NiGeF4 (Pmn21)

The starting structure is a calculated one from the Alexandria database (agm003733312).

How was it computed?
We optimised the atoms and lattice with plane-wave PBEsol in Quantum ESPRESSO, keeping the symmetry. We then ran the hybrid HSE06 (VASP) on the result. For comparison we relaxed it with the machine-learned potential CHGNet 0.3.0.

Computing times, on virtual CPUs of a shared Intel Xeon server
Method | k-points | One run
PBEsol (Quantum ESPRESSO) | 6×6×6 | 3.2 min on 16 CPUs
v2-sregTM (VASP) | 6×6×6 | not given
HSEsol (VASP) | 3×3×3 | not given
HSE06 (VASP) | 4×3×4 | not given
CHGNet 0.3.0 | n/a | under 1 s on 1 CPU
PBEsol+DMFT (w2dynamics) | 8×6×6 | not given
One run is the wall time to compute the 12-atom cell from scratch, at fixed geometry with those k-points, plus any analysis of its bands, orbitals and charges, which differs between methods. Semilocal runs correct the energies, forces and stresses of HSEsol (VASP) for a coarse k-mesh, and a single run's time leaves them out. DMFT's k-points and times are for primitive cells, which can have fewer atoms, and one run covers its bands and all the iterations of its loop.

A machine-learned potential finds that this structure, once disturbed, distorts and gains at least 55 meV per atom. Relaxed with PBEsol (GPAW) in place of PBEsol (Quantum ESPRESSO), this cell has proportions that differ by 3%, so its geometry is uncertain. The spins were started parallel, and another order may lie lower.

Where are the atoms?
The crystal is orthorhombic (Pmn21). Its primitive cell in POSCAR format:
NiGeF4
1.0
5.3856 0 0
0 5.7878 0
0 0 5.1355
F Ni Ge
8 2 2
Direct
0 0.3412 0.1263
0.5 0.6588 0.6263
0 0.7506 0.7919
0.5 0.2494 0.2919
0.2279 0.8544 0.2655
0.2721 0.1456 0.7655
0.7721 0.8544 0.2655
0.7279 0.1456 0.7655
0 0.027 0.0029
0.5 0.973 0.5029
0 0.6094 0.445
0.5 0.3906 0.945

Ni has 6 F at 1.93 to 2.08 Å; Ge has 4 F at 1.96 to 2.26 Å.

What is known of its stability?
At 0 K, CHGNet 0.3.0 finds it unstable, with imaginary vibration at the zone centre (down to 102i cm⁻¹).

What does the calculation predict?
Property | Method and value
Band gap (eV) | PBEsol gives 0.66, HSE06 gives 4.36
Formation energy (eV/atom) | PBEsol gives −1.721
Spin moment per atom (μB) | PBEsol gives 0.33, HSE06 gives 0.33
Volume per atom (Å³) | PBEsol gives 13.34, CHGNet 0.3.0 gives 14.27

In PBEsol the valence edge is mainly F p and Ni d; the conduction edge is mainly Ni d. r2SCAN in the program VASP has no result, as it relaxes the crystal to another structure. Dynamical mean-field theory (PBEsol+DMFT in w2dynamics; U = 8.9 eV and J = 0.93 eV on Ni d; a static U of 12 eV on F p) describes the paramagnet at 600 K. Such results depend on U and J, and a gap is typically 0.6 eV off. The paramagnet is an insulator, whose states are 4% Ni d just below the gap and 3% just above. It has a gap of about 5.2 eV and unscreened d moments of up to 1.9 μB.